Crystal record: HfPdAg (I4mm)

HfPdAg was derived from ZrPdAg (I4mm) by replacing Zr by Hf.

VASP relaxed the cell in r2SCAN, with PBE PAW potentials (Pd, Ag, Hf_pv), a 450 eV cutoff, Gaussian smearing of 0.1 eV. A copy was also relaxed with PBEsol (VASP) and the machine-learned potential MACE-MPA-0.

Computing times, on virtual CPUs of a shared AMD EPYC server
Method | k-points | One run
r2SCAN (VASP) | 10×10×10 | 2.3 min on 1 CPU
PBEsol (VASP) | 10×10×10 | 43 s on 1 CPU
rMS-RPBEl (VASP) | 10×10×10 | 81 s on 1 CPU
rSCAN (VASP) | 10×10×10 | 2.7 min on 1 CPU
MACE-MPA-0 | n/a | under 1 s on 1 CPU
One run is the wall time to compute the 3-atom cell from scratch, at fixed geometry with those k-points, plus any analysis of its bands, orbitals and charges, which differs between methods.

The Fermi velocity is from interpolated bands, which at times puts it 10 to 20% too low. The density of states is a broadened average over interpolated bands, and can be 20% or more from the value at the Fermi level itself.

The crystal is tetragonal (I4mm). Its primitive cell in POSCAR format:
HfPdAg
1.0
0 -3.463 0
-3.463 0 0
1.7315 -1.7315 -4.376
Hf Pd Ag
1 1 1
Direct
0.9996 0.0004 0.0009
0.3474 0.6526 0.3051
0.6748 0.3252 0.6504

Property | Method and value
Formation energy (eV/atom) | r2SCAN gives −0.497, PBEsol gives −0.514, MACE-MPA-0 gives −0.481
Volume per atom (Å³) | r2SCAN gives 17.49, PBEsol gives 17.10, MACE-MPA-0 gives 17.99
Bulk modulus (GPa) | r2SCAN gives 154, PBEsol gives 160, MACE-MPA-0 gives 149
Density of states at E_F (states/eV per atom) | r2SCAN gives 0.34, PBEsol gives 0.37
Shear modulus (GPa) | r2SCAN gives 58, PBEsol gives 58, MACE-MPA-0 gives 51
Highest phonon at Γ (cm⁻¹) | PBEsol gives 185, MACE-MPA-0 gives 176
Mean Fermi velocity (10⁵ m/s) | r2SCAN gives 5.7, PBEsol gives 5.3

It has no band gap in r2SCAN.

At 0 K, PBEsol finds no imaginary vibration at the zone centre.